Relaxed structures: IrMoO5

Biaxial strain was applied to IrMoO5 in the (001) plane. Positive strain is tensile. Indices refer to the conventional cell of the ordered crystal (Amm2). The atoms and the rest of the lattice relaxed, so that the only stress is the imposed one.

IrMoO5 (Amm2), +1.2% biaxial strain in the (001) plane, relaxed in r2SCAN (VASP):
{"group": "Amm2", "cell": {"a": 3.807, "b": 3.971, "c": 12.325}, "sites": [["Ir", "2a", 0, 0, 0.1524], ["Mo", "2a", 0, 0, 0.851], ["O", "2a", 0, 0, 0.3189], ["O", "2a", 0, 0, 0.6852], ["O", "2a", 0, 0, 0.9946], ["O", "2b", 0.5, 0, 0.152], ["O", "2b", 0.5, 0, 0.8459]]}

IrMoO5 (Amm2), +1.2% biaxial strain in the (001) plane, relaxed in PBEsol (Quantum ESPRESSO):
{"group": "Amm2", "cell": {"a": 3.792, "b": 3.95, "c": 12.258}, "sites": [["Ir", "2a", 0, 0, 0.1521], ["Mo", "2a", 0, 0, 0.8506], ["O", "2a", 0, 0, 0.3184], ["O", "2a", 0, 0, 0.6846], ["O", "2a", 0, 0, 0.9956], ["O", "2b", 0.5, 0, 0.1526], ["O", "2b", 0.5, 0, 0.8461]]}

IrMoO5 (Amm2), +2.4% biaxial strain in the (001) plane, relaxed in r2SCAN (VASP):
{"group": "Amm2", "cell": {"a": 3.852, "b": 4.019, "c": 12.268}, "sites": [["Ir", "2a", 0, 0, 0.1528], ["Mo", "2a", 0, 0, 0.8502], ["O", "2a", 0, 0, 0.3198], ["O", "2a", 0, 0, 0.6849], ["O", "2a", 0, 0, 0.9944], ["O", "2b", 0.5, 0, 0.1523], ["O", "2b", 0.5, 0, 0.8456]]}

IrMoO5 (Amm2), +2.4% biaxial strain in the (001) plane, relaxed in PBEsol (Quantum ESPRESSO):
{"group": "Amm2", "cell": {"a": 3.837, "b": 3.997, "c": 12.2}, "sites": [["Ir", "2a", 0, 0, 0.1525], ["Mo", "2a", 0, 0, 0.8498], ["O", "2a", 0, 0, 0.3195], ["O", "2a", 0, 0, 0.6842], ["O", "2a", 0, 0, 0.9954], ["O", "2b", 0.5, 0, 0.1529], ["O", "2b", 0.5, 0, 0.8458]]}

IrMoO5 (Amm2), +3.6% biaxial strain in the (001) plane, relaxed in r2SCAN (VASP):
{"group": "Amm2", "cell": {"a": 3.897, "b": 4.066, "c": 12.215}, "sites": [["Ir", "2a", 0, 0, 0.1533], ["Mo", "2a", 0, 0, 0.8495], ["O", "2a", 0, 0, 0.3206], ["O", "2a", 0, 0, 0.6845], ["O", "2a", 0, 0, 0.9942], ["O", "2b", 0.5, 0, 0.1525], ["O", "2b", 0.5, 0, 0.8454]]}

IrMoO5 (Amm2), +3.6% biaxial strain in the (001) plane, relaxed in PBEsol (Quantum ESPRESSO):
{"group": "Amm2", "cell": {"a": 3.881, "b": 4.043, "c": 12.145}, "sites": [["Ir", "2a", 0, 0, 0.153], ["Mo", "2a", 0, 0, 0.849], ["O", "2a", 0, 0, 0.3204], ["O", "2a", 0, 0, 0.6838], ["O", "2a", 0, 0, 0.9952], ["O", "2b", 0.5, 0, 0.1532], ["O", "2b", 0.5, 0, 0.8454]]}

IrMoO5 (Amm2), +3.6% biaxial strain in the (001) plane, other dimensions held, relaxed in r2SCAN (VASP):
{"group": "Amm2", "cell": {"a": 3.897, "b": 4.066, "c": 12.387}, "sites": [["Ir", "2a", 0, 0, 0.1531], ["Mo", "2a", 0, 0, 0.8505], ["O", "2a", 0, 0, 0.3184], ["O", "2a", 0, 0, 0.6863], ["O", "2a", 0, 0, 0.9938], ["O", "2b", 0.5, 0, 0.1516], ["O", "2b", 0.5, 0, 0.8463]]}

IrMoO5 (Amm2), +3.6% biaxial strain in the (001) plane, other dimensions held, relaxed in PBEsol (Quantum ESPRESSO):
{"group": "Amm2", "cell": {"a": 3.881, "b": 4.043, "c": 12.322}, "sites": [["Ir", "2a", 0, 0, 0.1527], ["Mo", "2a", 0, 0, 0.8501], ["O", "2a", 0, 0, 0.318], ["O", "2a", 0, 0, 0.6857], ["O", "2a", 0, 0, 0.995], ["O", "2b", 0.5, 0, 0.152], ["O", "2b", 0.5, 0, 0.8466]]}
